Monoclinic GaAl4NAs4 from first principles

The starting structure is that of AlAs (F-43m), with 1/5 of the Al replaced by Ga and 1/5 of the As replaced by N in one ordered arrangement.

The geometry is from r2SCAN (our DFT code, 500 eV cutoff) under symmetry constraints. Values from PBEsol (our DFT code) and the machine-learned potential SevenNet-l3i5 follow a separate relaxation.

Computing times, on virtual CPUs of a shared AMD EPYC server
Method | k-points | One run
r2SCAN (our DFT code) | 7×7×7 | 3.5 min on 1 CPU
r2SCAN (VASP) | 7×7×7 | not given
PBEsol (our DFT code) | 7×7×7 | 2.5 min on 1 CPU
r2SCAN-L (VASP) | 7×7×7 | not given
r2SCAN+D3(BJ)-ATM (our DFT code) | 7×7×7 | 62 s on 2 CPUs
HSE06 (VASP) | 3×3×3 | not given
HSE06 (our DFT code) | 3×3×3 | 80 s on 1 CPU
SevenNet-l3i5 | n/a | under 1 s on 1 CPU
One run is the wall time to compute the 10-atom cell from scratch, at fixed geometry with those k-points, plus any analysis of its bands, orbitals and charges, which differs between methods. Semilocal runs correct the energies, forces and stresses of HSE06 (VASP) and HSE06 (our DFT code) for a coarse k-mesh, and a single run's time leaves them out.

The crystal is monoclinic (Cm). Its primitive cell in extended XYZ format, in Å:
10
Lattice="0 -3.8277 0 -6.3547 -1.9138 0.0443 -1.6763 1.9138 -8.1068" pbc="T T T"
N -3.395 -3.828 -2.816
Al -1.789 -1.914 -8.063
Al -5.177 -1.914 -6.529
Al -3.019 -1.914 -2.001
Al -2.401 0 -4.442
Ga -5.38 -3.828 -3.148
As -0.651 -1.914 -1.323
As -6.256 -1.914 -4.352
As -5.732 0 -7.892
As -2.847 -1.914 -5.86

Ga has 3 As at 2.42 to 2.48 and 1 N at 2.01 Å.

At 0 K, PBEsol finds no imaginary vibration at the zone centre.

Formation energy (eV/atom): r2SCAN gives −0.583, PBEsol gives −0.430, SevenNet-l3i5 gives −0.452
Bulk modulus (GPa): PBEsol gives 83, SevenNet-l3i5 gives 75
Shear modulus (GPa): PBEsol gives 45, SevenNet-l3i5 gives 31